TiSeHI (R3m)

TiSeHI was built from ZrSeHI (R3m) by replacing Zr by Ti.

How was it computed?
We optimised the atoms and lattice with plane-wave HSE06+D3 in VASP, keeping the symmetry. We then ran RPA@r2SCAN (VASP) on the result. For comparison we relaxed it with r2SCAN+D3(BJ) (our DFT code).

Computing times, on virtual CPUs of a shared AMD EPYC server
Method | k-points | One run
HSE06+D3 (VASP) | 6×6×3 | not given
r2SCAN+D3(BJ) (our DFT code) | 9×9×4 | not given
r2SCAN (GPAW) | 9×9×4 | 11 min on 1 CPU
TASK (GPAW) | 9×9×4 | 8.8 min on 1 CPU
PBE0 (VASP) | 5×5×2 | not given
RPA@r2SCAN (VASP) | n/a | not given
PBEsol+DMFT (w2dynamics) | 12×12×12 | not given
One run is the wall time to compute the 4-atom cell from scratch, at fixed geometry with those k-points, plus any analysis of its bands, orbitals and charges, which differs between methods. Semilocal runs correct the energies, forces and stresses of HSE06+D3 (VASP) for a coarse k-mesh, and a single run's time leaves them out. The RPA's time for a cell covers about twenty starts of its program, on the primitive cell and several k-meshes, which count as one run. DMFT's k-points and times are for primitive cells, which can have fewer atoms, and one run covers its bands and all the iterations of its loop.

Spin-orbit coupling is left out of the properties listed below, though the crystal holds I. The formation energy's elemental references include the I2 molecule. The RPA's numerical error is about 5 meV per atom in a crystal with a clear gap and 15 in one without, or at times three times that, so it doesn't resolve smaller differences. HSE06+D3 (VASP): In tests on layered crystals, this functional mostly had a layer's own lattice within 1%, but put the layers 2 to 3% too far apart. The HSE06+D3 k-mesh is coarse, which can put its gap about 0.05 eV off.

Where are the atoms?
data_TiSeHI
_symmetry_space_group_name_H-M 'R3m'
_symmetry_Int_Tables_number 160
_cell_length_a 3.478
_cell_length_b 3.478
_cell_length_c 20.948
_cell_angle_alpha 90
_cell_angle_beta 90
_cell_angle_gamma 120
loop_
_atom_site_label
_atom_site_fract_x
_atom_site_fract_y
_atom_site_fract_z
H1 0 0 0.6619
Se1 0 0 0.4095
Ti1 0 0 0.9994
I1 0 0 0.2372

What does the calculation predict?
Property | Method and value
Band gap (eV) | HSE06+D3 gives 1.52, r2SCAN+D3(BJ) gives 0.97
Formation energy (eV/atom) | r2SCAN+D3(BJ) gives −0.904, RPA@r2SCAN gives −0.804
Volume per atom (Å³) | HSE06+D3 gives 18.28, r2SCAN+D3(BJ) gives 18.46
Harmonic-mean electron mass (m_e) | r2SCAN+D3(BJ) gives 1.079

In HSE06+D3 the gap is indirect; the conduction edge is mainly Ti d. PBE0 typically makes a semiconductor's gap 0.5 eV too wide. The hybrid PBE0 in the program VASP disagrees on the band gap, giving 2.20 eV. LDA in the program GPAW disagrees on the harmonic-mean electron mass, giving 0.790 m_e. Dynamical mean-field theory (PBEsol+DMFT in w2dynamics; U = 4.6 eV and J = 0.57 eV on Ti d; a static U of 3 eV on I p and 3 eV on Se p) describes the paramagnet at 600 K. Such results depend on U and J, and a gap is typically 0.6 eV off. The paramagnet is an insulator, whose states are 28% Ti d just below the gap and 81% just above. It has a gap of about 0.9 eV and no large unscreened d moment.

What is known of its stability?
At 0 K, HSE06+D3 finds no imaginary vibration at the zone centre.